Relaxed structures: W3MoSe3Te5

In W3MoSe3Te5, one W atom in 6 (site 2 of 3) was replaced by Cr, Nb or Ta. All runs used one cell of 24 atoms, in which the atoms and the lattice relaxed.

Cr substituting for W (site 2 of 3) in W3MoSe3Te5 (Cm), 1 in 6, relaxed in r2SCAN+rVV10:
24
Lattice="1.2444 3.4406 -5.8244 -1.2432 3.4406 5.8247 13.0329 -1.7177 5.6594" pbc="T T T"
Se 2.64 3.442 -3.503
W 3.859 3.441 -1.281
Te 1.873 1.721 -0.603
Te 1.871 5.162 -0.607
Te 8.889 3.443 -0.377
Te 5.396 1.723 0.157
Mo 10.381 1.705 1.059
W 3.199 1.721 1.776
W 3.198 5.162 1.775
Se 1.398 3.441 2.324
Se 8.453 1.671 2.691
Se 8.454 5.215 2.691
Se 4.624 -0.001 3.003
Se 4.625 3.442 3.004
Te 11.763 1.685 3.376
Cr 9.802 0.002 3.915
W 9.771 3.443 3.929
W 2.618 3.441 4.546
Te 7.556 3.443 5.496
Te 4.151 1.718 5.981
Te 11.091 0.002 6.213
Te 11.141 3.442 6.269
Mo 9.137 1.739 6.883
Te 10.519 1.759 9.2

Cr substituting for W (site 2 of 3) in W3MoSe3Te5 (Cm), 1 in 6, relaxed in rVV10:
24
Lattice="1.2714 3.4981 -5.917 -1.2706 3.4981 5.9172 13.0506 -1.7472 5.6922" pbc="T T T"
Se 2.633 3.499 -3.567
W 3.877 3.498 -1.309
Te 1.857 1.749 -0.62
Te 1.855 5.248 -0.625
Te 8.893 3.5 -0.435
Te 5.436 1.753 0.158
Mo 10.408 1.733 1.024
W 3.2 1.749 1.802
W 3.198 5.248 1.8
Se 1.364 3.498 2.352
Se 8.444 1.697 2.679
Se 8.445 5.302 2.679
Se 4.652 -0.001 3.047
Se 4.653 3.499 3.048
Te 11.813 1.715 3.377
Cr 9.82 0.002 3.926
W 9.785 3.5 3.937
W 2.608 3.499 4.611
Te 7.532 3.5 5.529
Te 4.164 1.746 6.075
Te 11.126 0.002 6.267
Te 11.175 3.5 6.319
Mo 9.137 1.768 6.941
Te 10.542 1.786 9.294

Nb substituting for W (site 2 of 3) in W3MoSe3Te5 (Cm), 1 in 6, spin-polarized, relaxed in r2SCAN+rVV10:
24
Lattice="1.253 3.4706 -5.877 -1.2529 3.4707 5.8771 12.9414 -1.7351 5.6713" pbc="T T T"
Se 2.654 3.47 -3.524
W 3.862 3.471 -1.291
Te 1.883 1.736 -0.598
Te 1.883 5.206 -0.597
Te 8.723 3.471 -0.342
Te 5.376 1.734 0.153
Mo 10.29 1.759 1.067
W 3.195 1.735 1.802
W 3.197 5.206 1.802
Se 1.4 3.471 2.351
Se 8.3 1.76 2.623
Se 8.3 5.182 2.623
Se 4.611 0.001 3.031
Se 4.611 3.47 3.03
Te 11.76 1.748 3.343
W 9.708 3.471 3.842
Nb 9.688 0 3.893
W 2.608 3.47 4.584
Te 7.545 3.471 5.511
Te 4.124 1.737 6.03
Te 11.049 0 6.305
Te 10.987 3.471 6.256
Mo 9.037 1.712 6.944
Te 10.507 1.723 9.22

Nb substituting for W (site 2 of 3) in W3MoSe3Te5 (Cm), 1 in 6, spin-polarized, relaxed in rVV10:
24
Lattice="1.276 3.5229 -5.9733 -1.2758 3.5229 5.9733 12.9826 -1.7609 5.7224" pbc="T T T"
Se 2.643 3.523 -3.584
W 3.878 3.524 -1.316
Te 1.865 1.762 -0.609
Te 1.864 5.285 -0.607
Te 8.742 3.523 -0.397
Te 5.415 1.76 0.159
Mo 10.341 1.789 1.032
W 3.196 1.762 1.834
W 3.198 5.285 1.834
Se 1.366 3.524 2.388
Se 8.321 1.783 2.624
Se 8.321 5.263 2.624
Se 4.641 0.001 3.082
Se 4.642 3.523 3.081
Te 11.826 1.772 3.355
Nb 9.724 0 3.928
W 9.743 3.523 3.872
W 2.602 3.523 4.655
Te 7.541 3.523 5.559
Te 4.14 1.763 6.133
Te 11.051 3.523 6.32
Te 11.116 0 6.367
Mo 9.065 1.734 7.006
Te 10.551 1.751 9.329

Ta substituting for W (site 2 of 3) in W3MoSe3Te5 (Cm), 1 in 6, spin-polarized, relaxed in r2SCAN+rVV10:
24
Lattice="1.253 3.4702 -5.8772 -1.2529 3.4702 5.8773 12.9457 -1.7349 5.6721" pbc="T T T"
Se 2.652 3.47 -3.525
W 3.861 3.47 -1.292
Te 1.882 1.735 -0.598
Te 1.882 5.205 -0.598
Te 8.739 3.47 -0.34
Te 5.375 1.734 0.153
Mo 10.297 1.743 1.067
W 3.194 1.735 1.801
W 3.195 5.205 1.801
Se 1.399 3.471 2.351
Se 8.308 1.755 2.628
Se 8.308 5.185 2.628
Se 4.61 0 3.03
Se 4.61 3.47 3.029
Te 11.762 1.747 3.345
Ta 9.69 0.001 3.883
W 9.714 3.47 3.857
W 2.607 3.47 4.583
Te 7.54 3.471 5.509
Te 4.123 1.736 6.03
Te 11.041 0 6.298
Te 11.005 3.471 6.26
Mo 9.044 1.728 6.943
Te 10.508 1.724 9.222

Ta substituting for W (site 2 of 3) in W3MoSe3Te5 (Cm), 1 in 6, spin-polarized, relaxed in rVV10:
24
Lattice="1.2773 3.5228 -5.9745 -1.277 3.5228 5.9745 12.9831 -1.7609 5.7208" pbc="T T T"
Se 2.642 3.523 -3.586
W 3.878 3.523 -1.318
Te 1.864 1.762 -0.61
Te 1.864 5.285 -0.609
Te 8.757 3.523 -0.396
Te 5.415 1.761 0.159
Mo 10.346 1.77 1.028
W 3.195 1.762 1.833
W 3.196 5.285 1.833
Se 1.365 3.524 2.387
Se 8.327 1.781 2.626
Se 8.327 5.265 2.626
Se 4.64 0.001 3.081
Se 4.641 3.523 3.08
Te 11.824 1.772 3.354
Ta 9.722 0 3.914
W 9.745 3.523 3.891
W 2.6 3.523 4.655
Te 7.528 3.523 5.555
Te 4.138 1.762 6.133
Te 11.068 3.523 6.325
Te 11.102 0 6.359
Mo 9.068 1.754 7.002
Te 10.547 1.751 9.329
